Crystal record: CaMgSc2Zn4 (R-3m)

The starting structure is a calculated one from the Alexandria database (agm004802638).

Method
r2SCAN: meta-GGA DFT (our DFT code), gave the structure
HSE06: hybrid DFT (our DFT code), at the r2SCAN geometry
PBEsol: plane-wave DFT (our DFT code), relaxed for itself
SevenNet-0: machine-learned potential, relaxed for itself

Computing times, on virtual CPUs of a shared AMD EPYC server
Method | k-points | One run
r2SCAN (our DFT code) | 9×9×9 | 71 s on 1 CPU
r2SCAN (VASP) | 9×9×9 | not given
PBEsol (our DFT code) | 9×9×9 | 45 s on 1 CPU
r2SCAN+rVV10 (our DFT code) | 9×9×9 | 49 s on 1 CPU
TASK (VASP) | 9×9×9 | not given
HSE06 (our DFT code) | 9×9×9 | 46 s on 16 CPUs
SevenNet-0 | n/a | under 1 s on 1 CPU
One run is the wall time to compute the 8-atom cell from scratch, at fixed geometry with those k-points, plus any analysis of its bands, orbitals and charges, which differs between methods.

HSE06 tends to make a metal's bands too wide and its moments too large, so a GGA is often nearer to measurement. The density of states is a broadened average over interpolated bands, and can be 20% or more from the value at the Fermi level itself.

Structure
data_CaMgSc2Zn4
_symmetry_space_group_name_H-M 'R-3m'
_symmetry_Int_Tables_number 166
_cell_length_a 4.752
_cell_length_b 4.752
_cell_length_c 23.73
_cell_angle_alpha 90
_cell_angle_beta 90
_cell_angle_gamma 120
loop_
_atom_site_label
_atom_site_fract_x
_atom_site_fract_y
_atom_site_fract_z
Mg1 0 0 0.5
Ca1 0 0 0
Sc1 0 0 0.2457
Zn1 0 0 0.1257
Zn2 0 0 0.3812

Properties
Property | r2SCAN | HSE06 | PBEsol | SevenNet-0
Formation energy (eV/atom) | −0.259 | n/a | −0.239 | −0.274
Volume per atom (Å³) | 19.33 | n/a | 18.84 | 19.93
Bulk modulus (GPa) | n/a | n/a | 62 | 60
Density of states at E_F (states/eV per atom) | 0.51 | 0.42 | 0.56 | n/a
Shear modulus (GPa) | n/a | n/a | 34 | 20
Debye temperature from elasticity (K) | n/a | n/a | 339 | 264
Highest phonon at Γ (cm⁻¹) | n/a | n/a | 237 | 210

It has no band gap in r2SCAN, and the states at the Fermi level are mainly Sc d and Zn p. It has none in HSE06 either.

Stability
At 0 K, PBEsol finds no imaginary vibration at the zone centre.